Relaxed structures: GeSe

Sheets with different numbers of (100) layers were taken from layered GeSe, stacked as in the bulk. Each sheet stands free in vacuum, and its atoms and in-plane lattice relaxed.

GeSe (Pnma), relaxed in rev-vdW-DF2 (Quantum ESPRESSO):
{"group": "Pnma", "cell": {"a": 11.126, "b": 3.904, "c": 4.35}, "sites": [["Ge", "4c", 0.1282, 0.25, 0.1133], ["Se", "4c", 0.1438, 0.75, 0.5109]]}

GeSe (Pnma), relaxed in LDA (VASP):
{"group": "Pnma", "cell": {"a": 10.756, "b": 3.867, "c": 4.156}, "sites": [["Ge", "4c", 0.123, 0.25, 0.102], ["Se", "4c", 0.1416, 0.75, 0.5141]]}

A sheet of GeSe (Pnma), 1 layer, relaxed in LDA (VASP):
4
Lattice="3.9221 0 0 0 4.0165 0 0 0 15.7563" pbc="T T F"
Se 0.981 1.878 6.556
Ge 2.942 3.671 6.708
Ge 0.981 1.663 9.048
Se 2.942 3.886 9.2

A sheet of GeSe (Pnma), 2 layers, relaxed in LDA (VASP):
8
Lattice="3.9176 0 0 0 4.051 0 0 0 21.2937" pbc="T T F"
Se 0.979 1.91 6.665
Ge 2.938 3.673 6.698
Ge 0.979 1.64 9.185
Se 2.938 3.937 9.19
Se 0.979 0.114 12.103
Ge 2.938 2.411 12.109
Ge 0.979 0.378 14.596
Se 2.938 2.141 14.629

A sheet of GeSe (Pnma), 4 layers, relaxed in LDA (VASP):
16
Lattice="3.8842 0 0 0 4.1165 0 0 0 32.3684" pbc="T T F"
Se 0.971 1.968 6.89
Ge 2.913 3.721 6.872
Ge 0.971 1.654 9.417
Se 2.913 4.026 9.363
Ge 2.913 2.456 12.148
Se 0.971 0.054 12.339
Se 2.913 2.113 14.677
Ge 0.971 0.4 14.873
Ge 2.913 3.716 17.495
Se 0.971 2.003 17.692
Se 2.913 4.062 20.03
Ge 0.971 1.66 20.22
Se 0.971 0.09 23.006
Ge 2.913 2.463 22.951
Ge 0.971 0.395 25.496
Se 2.913 2.149 25.478
